Relaxed structures: YSc2N3

In YSc2N3, a fraction x of the Sc atoms was replaced by Al. Every composition used one cell of 12 atoms with 4 of these sites, and the atoms and the lattice relaxed.

YAl2N3 (Pmmm), unstable to distortion according to a learned potential, relaxed in PBE (VASP):
{"group": "Pmmm", "cell": {"a": 3.09, "b": 4.521, "c": 9.359}, "sites": [["Al", "1a", 0, 0, 0], ["Al", "1h", 0.5, 0.5, 0.5], ["Al", "2q", 0, 0, 0.3465], ["N", "1d", 0.5, 0, 0.5], ["N", "1e", 0, 0.5, 0], ["N", "2r", 0, 0.5, 0.3598], ["N", "2s", 0.5, 0, 0.1704], ["Y", "2t", 0.5, 0.5, 0.1779]]}
